Relaxed structures: PtPd6Cu

One point defect at a time was put into PtPd6Cu: Cu vacancy; Pd vacancy. The perfect cell has 32 atoms. Its lattice was held, and the atoms relaxed.

PtPd6Cu (Fm-3m), relaxed in PBEsol (VASP):
{"group": "Fm-3m", "cell": {"a": 7.696}, "sites": [["Cu", "4b", 0, 0, 0.5], ["Pd", "24d", 0, 0.25, 0.25], ["Pt", "4a", 0, 0, 0]]}

A neutral Cu vacancy in PtPd6Cu (Fm-3m), 32-atom cell, relaxed in r2SCAN (VASP):
{"group": "Pm-3m", "cell": {"a": 7.768}, "sites": [["Cu", "3d", 0, 0, 0.5], ["Pd", "12i", 0, 0.2504, 0.2504], ["Pd", "12j", 0.251, 0.251, 0.5], ["Pt", "1a", 0, 0, 0], ["Pt", "3c", 0, 0.5, 0.5]]}

A neutral Cu vacancy in PtPd6Cu (Fm-3m), 32-atom cell, relaxed in PBEsol (VASP):
{"group": "Pm-3m", "cell": {"a": 7.696}, "sites": [["Cu", "3d", 0, 0, 0.5], ["Pd", "12i", 0, 0.2504, 0.2504], ["Pd", "12j", 0.2512, 0.2512, 0.5], ["Pt", "1a", 0, 0, 0], ["Pt", "3c", 0, 0.5, 0.5]]}

A neutral Pd vacancy in PtPd6Cu (Fm-3m), 32-atom cell, relaxed in r2SCAN (VASP):
{"group": "Cmmm", "cell": {"a": 10.986, "b": 10.986, "c": 7.768}, "sites": [["Cu", "4g", 0.2482, 0.5, 0], ["Cu", "4j", 0, 0.2466, 0.5], ["Pd", "2b", 0, 0.5, 0], ["Pd", "2c", 0, 0.5, 0.5], ["Pd", "2d", 0, 0, 0.5], ["Pd", "4e", 0.25, 0.25, 0], ["Pd", "4f", 0.25, 0.25, 0.5], ["Pd", "16r", 0.1228, 0.1216, 0.2418], ["Pd", "16r", 0.1254, 0.3737, 0.2508], ["Pt", "4h", 0.2463, 0, 0.5], ["Pt", "4i", 0, 0.2475, 0]]}

A neutral Pd vacancy in PtPd6Cu (Fm-3m), 32-atom cell, relaxed in PBEsol (VASP):
{"group": "Cmmm", "cell": {"a": 10.884, "b": 10.884, "c": 7.696}, "sites": [["Cu", "4g", 0.2495, 0.5, 0], ["Cu", "4j", 0, 0.2475, 0.5], ["Pd", "2b", 0, 0.5, 0], ["Pd", "2c", 0, 0.5, 0.5], ["Pd", "2d", 0, 0, 0.5], ["Pd", "4e", 0.25, 0.25, 0], ["Pd", "4f", 0.25, 0.25, 0.5], ["Pd", "16r", 0.1229, 0.122, 0.2428], ["Pd", "16r", 0.1254, 0.3739, 0.2504], ["Pt", "4h", 0.2469, 0, 0.5], ["Pt", "4i", 0, 0.2473, 0]]}
